Relaxed structures: TiWGe2Si2

In TiWGe2Si2, every Ti atom was replaced by Zr, Hf or Ta. Each began in the structure of TiWGe2Si2, and the atoms and the lattice relaxed within its symmetry.

TiWGe2Si2 (C2), relaxed in PBE (CP2K):
{"group": "C2", "cell": {"a": 4.805, "b": 8.66, "c": 4.942, "beta": 118.82}, "sites": [["Ge", "2a", 0, 0.1555, 0], ["Ge", "2b", 0, 0.588, 0.5], ["Si", "2a", 0, 0.8508, 0], ["Si", "2b", 0, 0.9036, 0.5], ["Ti", "2a", 0, 0.496, 0], ["W", "2b", 0, 0.256, 0.5]]}

ZrWGe2Si2 (C2), relaxed in PBEsol (VASP):
{"group": "C2", "cell": {"a": 4.899, "b": 8.673, "c": 5.014, "beta": 119.18}, "sites": [["Ge", "2a", 0, 0.1556, 0], ["Ge", "2b", 0, 0.5932, 0.5], ["Si", "2a", 0, 0.8486, 0], ["Si", "2b", 0, 0.8993, 0.5], ["W", "2b", 0, 0.2556, 0.5], ["Zr", "2a", 0, 0.4977, 0]]}

ZrWGe2Si2 (C2), relaxed in PBE (CP2K):
{"group": "C2", "cell": {"a": 4.945, "b": 8.916, "c": 5.039, "beta": 119.26}, "sites": [["Ge", "2a", 0, 0.1547, 0], ["Ge", "2b", 0, 0.5953, 0.5], ["Si", "2a", 0, 0.8507, 0], ["Si", "2b", 0, 0.8954, 0.5], ["W", "2b", 0, 0.257, 0.5], ["Zr", "2a", 0, 0.4969, 0]]}

HfWGe2Si2 (C2), relaxed in PBEsol (VASP):
{"group": "C2", "cell": {"a": 4.876, "b": 8.633, "c": 4.995, "beta": 119.04}, "sites": [["Ge", "2a", 0, 0.155, 0], ["Ge", "2b", 0, 0.5931, 0.5], ["Hf", "2a", 0, 0.4972, 0], ["Si", "2a", 0, 0.8485, 0], ["Si", "2b", 0, 0.9005, 0.5], ["W", "2b", 0, 0.2557, 0.5]]}

HfWGe2Si2 (C2), relaxed in PBE (CP2K):
{"group": "C2", "cell": {"a": 4.918, "b": 8.913, "c": 5.014, "beta": 119.18}, "sites": [["Ge", "2a", 0, 0.1538, 0], ["Ge", "2b", 0, 0.5963, 0.5], ["Hf", "2a", 0, 0.4961, 0], ["Si", "2a", 0, 0.8512, 0], ["Si", "2b", 0, 0.8956, 0.5], ["W", "2b", 0, 0.257, 0.5]]}

TaWGe2Si2 (C2), relaxed in PBEsol (VASP):
{"group": "C2", "cell": {"a": 4.759, "b": 8.497, "c": 4.971, "beta": 118.48}, "sites": [["Ge", "2a", 0, 0.1583, 0], ["Ge", "2b", 0, 0.5912, 0.5], ["Si", "2a", 0, 0.8452, 0], ["Si", "2b", 0, 0.9032, 0.5], ["Ta", "2a", 0, 0.4971, 0], ["W", "2b", 0, 0.255, 0.5]]}

TaWGe2Si2 (C2), relaxed in PBE (CP2K):
{"group": "C2", "cell": {"a": 4.795, "b": 8.79, "c": 4.979, "beta": 118.77}, "sites": [["Ge", "2a", 0, 0.1575, 0], ["Ge", "2b", 0, 0.5922, 0.5], ["Si", "2a", 0, 0.8491, 0], ["Si", "2b", 0, 0.8986, 0.5], ["Ta", "2a", 0, 0.4965, 0], ["W", "2b", 0, 0.2561, 0.5]]}

ZrWGe2Si2 (C2), held on the lattice of TiWGe2Si2, relaxed in r2SCAN (VASP):
{"group": "C2", "cell": {"a": 4.758, "b": 8.598, "c": 4.904, "beta": 118.84}, "sites": [["Ge", "2a", 0, 0.1544, 0], ["Ge", "2b", 0, 0.5958, 0.5], ["Si", "2a", 0, 0.8497, 0], ["Si", "2b", 0, 0.8972, 0.5], ["W", "2b", 0, 0.2554, 0.5], ["Zr", "2a", 0, 0.4975, 0]]}

ZrWGe2Si2 (C2), held on the lattice of TiWGe2Si2, relaxed in PBEsol (VASP):
{"group": "C2", "cell": {"a": 4.75, "b": 8.422, "c": 4.921, "beta": 118.71}, "sites": [["Ge", "2a", 0, 0.1565, 0], ["Ge", "2b", 0, 0.5921, 0.5], ["Si", "2a", 0, 0.8463, 0], ["Si", "2b", 0, 0.9026, 0.5], ["W", "2b", 0, 0.2547, 0.5], ["Zr", "2a", 0, 0.4977, 0]]}

ZrWGe2Si2 (C2), held on the lattice of TiWGe2Si2, relaxed in PBE (CP2K):
{"group": "C2", "cell": {"a": 4.806, "b": 8.662, "c": 4.942, "beta": 118.83}, "sites": [["Ge", "2a", 0, 0.1556, 0], ["Ge", "2b", 0, 0.5944, 0.5], ["Si", "2a", 0, 0.8483, 0], ["Si", "2b", 0, 0.899, 0.5], ["W", "2b", 0, 0.2558, 0.5], ["Zr", "2a", 0, 0.4969, 0]]}
